Crystal record: BiInAs2 (R3m)

BiInAs2 was modelled from BiSbAs2 (R3m) by replacing Sb by In.

Method
VASP relaxed the cell in rev-vdW-DF2, with PBE PAW potentials (As, In_d, Bi_d), a 500 eV cutoff, Gaussian smearing of 0.1 eV. That geometry also served for the hybrid HSE06 (VASP). A copy was also relaxed with r2SCAN+rVV10 (VASP).

Computing times, on virtual CPUs of a shared Intel Xeon server
Method | k-points | One run
rev-vdW-DF2 (VASP) | 11×11×11 | 2.6 min on 4 CPUs
mBEEF (VASP) | 11×11×11 | 5.8 min on 2 CPUs
r2SCAN+rVV10 (VASP) | 11×11×11 | 7.6 min on 12 CPUs
HSE06 (VASP) | 10×10×10 | 80 min on 16 CPUs
RPA@r2SCAN (VASP) | n/a | 1.7 h on 16 CPUs
One run is the wall time to compute the 4-atom cell from scratch, at fixed geometry with those k-points, plus any analysis of its bands, orbitals and charges, which differs between methods. HSE06 (VASP) takes its exact exchange from every second k-point along each axis. The RPA's time for a cell covers about twenty starts of its program, on the primitive cell and several k-meshes, which count as one run.

The Fermi velocity is from interpolated bands, which at times puts it 10 to 20% too low. HSE06 tends to make a metal's bands too wide and its moments too large, so a GGA is often nearer to measurement. The density of states is a broadened average over interpolated bands, and can be 20% or more from the value at the Fermi level itself.

Structure
data_BiInAs2
_symmetry_space_group_name_H-M 'R3m'
_symmetry_Int_Tables_number 160
_cell_length_a 4.028
_cell_length_b 4.028
_cell_length_c 21.657
_cell_angle_alpha 90
_cell_angle_beta 90
_cell_angle_gamma 120
loop_
_atom_site_label
_atom_site_fract_x
_atom_site_fract_y
_atom_site_fract_z
As1 0 0 0.5945
As2 0 0 0.7744
In1 0 0 0.183
Bi1 0 0 0.0139

Properties
Property | rev-vdW-DF2 | HSE06 | r2SCAN+rVV10
Formation energy (eV/atom) | 0.055 | n/a | 0.008
Volume per atom (Å³) | 25.36 | n/a | 24.77
Density of states at E_F (states/eV per atom) | 0.53 | 0.40 | 0.46
Mean Fermi velocity (10⁵ m/s) | 6.0 | 6.5 | 6.1

It has no band gap in rev-vdW-DF2, and the states at the Fermi level are mainly As p. It has none in HSE06 either.

Stability
In rev-vdW-DF2 it is unstable against its elements. The RPA's numerical error is about 5 meV per atom in a crystal with a clear gap and 15 in one without, or at times three times that, so it doesn't resolve smaller differences. In RPA@r2SCAN (VASP), at the rev-vdW-DF2 geometry and so with some strain energy, this crystal's formation energy from the elements is 0.051 eV/atom.